Relaxed structures: GeSe

The amount of Al in a sheet of GeSe was varied, by putting it in place of one Ge atom in cells of 36, 16 and 8 atoms. In each cell the atoms and the in-plane lattice relaxed.

Al substituting for Ge in a sheet of GeSe, 5.56% Al, relaxed in PBEsol (GPAW):
36
Lattice="11.7822 0.0009 0 0.0009 12.0918 0 0 0 15.7573" pbc="T T F"
Se 8.838 1.864 6.492
Se 1.116 2.035 6.535
Se 4.776 2.039 6.534
Se 8.837 5.941 6.532
Se 0.97 9.94 6.498
Se 4.924 9.938 6.498
Se 8.841 9.895 6.528
Se 1.152 5.721 6.55
Se 4.75 5.727 6.553
Ge 6.863 3.691 6.698
Ge 10.811 3.69 6.696
Ge 2.946 7.685 6.694
Ge 6.828 7.667 6.728
Ge 10.843 7.669 6.729
Ge 6.898 11.724 6.658
Ge 10.778 11.728 6.659
Ge 2.946 11.762 6.671
Al 2.944 3.777 6.974
Ge 1.02 1.707 9.028
Ge 4.872 1.706 9.027
Ge 8.837 1.662 8.995
Ge 8.837 5.706 9.036
Ge 0.978 9.743 9.004
Ge 4.912 9.743 9.004
Ge 8.835 9.786 9.045
Ge 0.978 5.695 9.071
Ge 4.914 5.697 9.075
Se 6.874 11.955 9.142
Se 10.806 11.958 9.144
Se 6.89 3.898 9.2
Se 10.787 3.899 9.197
Se 2.946 7.94 9.188
Se 6.88 7.942 9.196
Se 10.794 7.942 9.196
Se 2.948 11.951 9.168
Se 2.948 3.908 9.413

Al substituting for Ge in a sheet of GeSe, 12.5% Al, spin-polarized, relaxed in PBEsol (GPAW):
16
Lattice="0 -8.026 0 7.757 4.013 0 0 0 15.7573" pbc="T T F"
Se 1.062 -6.029 6.519
Se 1.078 -2.385 6.507
Se 4.739 -2.385 6.507
Se 4.755 1.997 6.519
Ge 6.772 -4.323 6.683
Ge 2.909 -0.359 6.662
Ge 6.803 -0.31 6.683
Al 2.909 -4.255 6.936
Ge 0.983 -6.274 9.028
Ge 0.966 -2.327 9.038
Ge 4.851 -2.327 9.038
Ge 4.835 1.752 9.028
Se 2.909 -0.171 9.149
Se 6.825 -4.174 9.183
Se 6.75 -0.161 9.183
Se 2.909 -4.165 9.398

Al substituting for Ge in a sheet of GeSe, 25% Al, spin-polarized, relaxed in PBEsol (GPAW):
8
Lattice="-3.9184 3.9384 0 -3.9184 -3.9384 0 0 0 15.7573" pbc="T T F"
Se -2.951 -2.174 6.492
Se -2.927 1.764 6.492
Ge -4.898 -0.274 6.712
Al -0.98 -0.258 6.814
Ge -2.965 -2.249 9.024
Ge -2.912 1.689 9.024
Se -4.898 -0.197 9.194
Se -0.98 -0.163 9.277
